Relaxed structures: YScTe

In YScTe, every Te atom was replaced by S or Se. Each began in the structure of YScTe, and the atoms and the lattice relaxed within its symmetry.

YScTe (P4/nmm), relaxed in PBEsol (VASP):
{"group": "P4/nmm", "origin": 2, "cell": {"a": 4.194, "c": 8.235}, "sites": [["Sc", "2a", 0.25, 0.75, 0], ["Te", "2c", 0.25, 0.25, 0.2592], ["Y", "2c", 0.25, 0.25, 0.6393]]}

YScTe (P4/nmm), relaxed in LDA (GPAW):
{"group": "P4/nmm", "origin": 2, "cell": {"a": 4.142, "c": 8.145}, "sites": [["Sc", "2a", 0.25, 0.75, 0], ["Te", "2c", 0.25, 0.25, 0.2588], ["Y", "2c", 0.25, 0.25, 0.639]]}

YScTe (P4/nmm), relaxed in SG4 (VASP):
{"group": "P4/nmm", "origin": 2, "cell": {"a": 4.195, "c": 8.23}, "sites": [["Sc", "2a", 0.25, 0.75, 0], ["Te", "2c", 0.25, 0.25, 0.2589], ["Y", "2c", 0.25, 0.25, 0.6392]]}

YScS (P4/nmm), relaxed in PBEsol (VASP):
{"group": "P4/nmm", "origin": 2, "cell": {"a": 3.885, "c": 7.652}, "sites": [["S", "2c", 0.25, 0.25, 0.2545], ["Sc", "2a", 0.25, 0.75, 0], ["Y", "2c", 0.25, 0.25, 0.6399]]}

YScS (P4/nmm), relaxed in SG4 (VASP):
{"group": "P4/nmm", "origin": 2, "cell": {"a": 3.886, "c": 7.647}, "sites": [["S", "2c", 0.25, 0.25, 0.254], ["Sc", "2a", 0.25, 0.75, 0], ["Y", "2c", 0.25, 0.25, 0.64]]}

YScSe (P4/nmm), relaxed in PBEsol (VASP):
{"group": "P4/nmm", "origin": 2, "cell": {"a": 3.999, "c": 7.905}, "sites": [["Sc", "2a", 0.25, 0.75, 0], ["Se", "2c", 0.25, 0.25, 0.2571], ["Y", "2c", 0.25, 0.25, 0.639]]}

YScSe (P4/nmm), relaxed in LDA (GPAW):
{"group": "P4/nmm", "origin": 2, "cell": {"a": 3.949, "c": 7.813}, "sites": [["Sc", "2a", 0.25, 0.75, 0], ["Se", "2c", 0.25, 0.25, 0.257], ["Y", "2c", 0.25, 0.25, 0.6392]]}

YScSe (P4/nmm), relaxed in SG4 (VASP):
{"group": "P4/nmm", "origin": 2, "cell": {"a": 4.0, "c": 7.9}, "sites": [["Sc", "2a", 0.25, 0.75, 0], ["Se", "2c", 0.25, 0.25, 0.2568], ["Y", "2c", 0.25, 0.25, 0.6391]]}

YScSe (P4/nmm), held on the lattice of YScTe, relaxed in r2SCAN (VASP):
{"group": "P4/nmm", "origin": 2, "cell": {"a": 4.245, "c": 8.368}, "sites": [["Sc", "2a", 0.25, 0.75, 0], ["Se", "2c", 0.25, 0.25, 0.2516], ["Y", "2c", 0.25, 0.25, 0.6386]]}

YScSe (P4/nmm), held on the lattice of YScTe, relaxed in PBEsol (VASP):
{"group": "P4/nmm", "origin": 2, "cell": {"a": 4.195, "c": 8.235}, "sites": [["Sc", "2a", 0.25, 0.75, 0], ["Se", "2c", 0.25, 0.25, 0.2543], ["Y", "2c", 0.25, 0.25, 0.6409]]}

YScSe (P4/nmm), held on the lattice of YScTe, relaxed in SG4 (VASP):
{"group": "P4/nmm", "origin": 2, "cell": {"a": 4.195, "c": 8.231}, "sites": [["Sc", "2a", 0.25, 0.75, 0], ["Se", "2c", 0.25, 0.25, 0.2531], ["Y", "2c", 0.25, 0.25, 0.6407]]}
